Relaxed structures: InAlGa2S6

Films of InAlGa2S6 with (010) faces were cut to different thicknesses. Each has the bulk's composition, and bare surfaces. Indices refer to the conventional cell of the ordered crystal (Cm). The in-plane lattice was held at the bulk's, and all atoms relaxed.

InAlGa2S6 (Cm), relaxed in PBEsol (GPAW):
{"group": "Cm", "cell": {"a": 15.68, "b": 3.693, "c": 7.099, "beta": 101.9}, "sites": [["Al", "2a", 0.3432, 0, 0.6975], ["Ga", "2a", 0.0832, 0, 0.8117], ["Ga", "2a", 0.4076, 0.5, 0.2035], ["In", "2a", 0.1581, 0.5, 0.3309], ["S", "2a", 0.1782, 0, 0.5919], ["S", "2a", 0.1805, 0, 0.0981], ["S", "2a", 0.3236, 0.5, 0.8956], ["S", "2a", 0.3339, 0.5, 0.4564], ["S", "2a", 0.4929, 0, 0.2043], ["S", "2a", 0.4987, 0, 0.71]]}

The (010) surface of InAlGa2S6 (Cm), 3.7 Å film, relaxed in PBEsol (GPAW):
20
Lattice="7.0988 0.0016 0 -3.2328 15.3435 0 0 0 14.8394" pbc="T T F"
S 5.391 5.4 5.553
S -1.627 10.002 5.679
S 2.172 10.634 6.395
S 2.218 15.203 6.353
S 1.509 4.508 6.599
S 2.094 0.28 6.786
Ga -0.089 6.204 6.82
Ga 3.868 9.14 6.949
Al 0.089 9.969 7.08
In 3.705 5.385 7.287
In 2.088 13.056 7.552
Al 1.705 2.297 7.76
Ga 5.484 1.468 7.89
Ga -1.705 13.875 8.019
S 0.478 7.952 8.053
S -0.108 12.18 8.24
S 3.788 2.962 8.444
S 3.835 7.531 8.486
S -0.01 2.331 9.16
S 3.775 13.072 9.287

The (010) surface of InAlGa2S6 (Cm), 5.5 Å film, relaxed in PBEsol (GPAW):
30
Lattice="7.0988 0.0016 0 -3.2328 15.3435 0 0 0 16.6787" pbc="T T F"
S 2.645 11.549 5.038
S 1.437 3.578 5.221
S 5.242 0.393 6.217
S 5.19 5.252 6.274
S -1.54 15.161 6.286
S -1.196 10.014 6.459
In 2.142 13.382 6.461
Al 1.636 1.974 6.706
Ga 0.189 4.649 6.738
Ga 3.779 10.675 6.77
Ga 5.16 1.065 8.339
S 3.256 2.504 8.339
S -0.041 2.568 8.339
In 3.936 5.032 8.339
S 1.454 5.843 8.339
S 2.288 9.661 8.339
Al -0.08 10.47 8.339
S 3.935 12.708 8.339
S 0.442 12.78 8.339
Ga -1.407 14.293 8.339
Ga 0.189 4.649 9.941
Ga 3.779 10.675 9.908
Al 1.636 1.974 9.973
S -1.196 10.014 10.22
In 2.142 13.382 10.218
S 5.19 5.252 10.405
S -1.54 15.161 10.393
S 5.242 0.393 10.462
S 1.437 3.578 11.457
S 2.645 11.549 11.641

The (010) surface of InAlGa2S6 (Cm), 7.4 Å film, relaxed in PBEsol (GPAW):
40
Lattice="7.0988 0.0016 0 -3.2328 15.3435 0 0 0 18.5181" pbc="T T F"
S 5.256 4.898 6.059
S 1.827 4.369 6.24
S -1.33 10.454 6.186
S 5.243 0.094 6.306
S 1.876 10.681 6.299
S 1.721 0.175 6.458
Ga 0.011 5.588 6.983
Ga 3.85 9.791 7.012
In 2.093 13.136 6.988
Al 1.7 2.242 7.254
In 3.68 5.115 7.942
S 0.512 7.59 8.031
Al 0.053 10.231 7.977
S 3.981 7.767 8.099
Ga 5.381 1.03 8.343
Ga -1.527 14.381 8.396
S 0.205 12.685 8.577
S 3.879 12.804 8.639
S 3.466 2.494 8.715
S 0.02 2.583 8.705
S 1.849 10.165 9.803
S -1.597 10.255 9.813
S 1.821 5.014 9.941
S 5.496 5.132 9.879
Ga 0.089 6.709 10.123
Ga 3.764 8.701 10.175
S 5.597 0.096 10.419
Al 1.669 2.559 10.541
S -1.105 15.262 10.487
In 2.063 12.787 10.576
Al 0.083 9.913 11.264
Ga 5.466 2.12 11.506
In 3.709 5.465 11.531
Ga -1.605 13.26 11.535
S 0.104 7.847 12.06
S 3.492 3.01 12.219
S 3.626 7.765 12.212
S 0.286 2.783 12.332
S 0.211 12.04 12.278
S 3.639 12.57 12.459
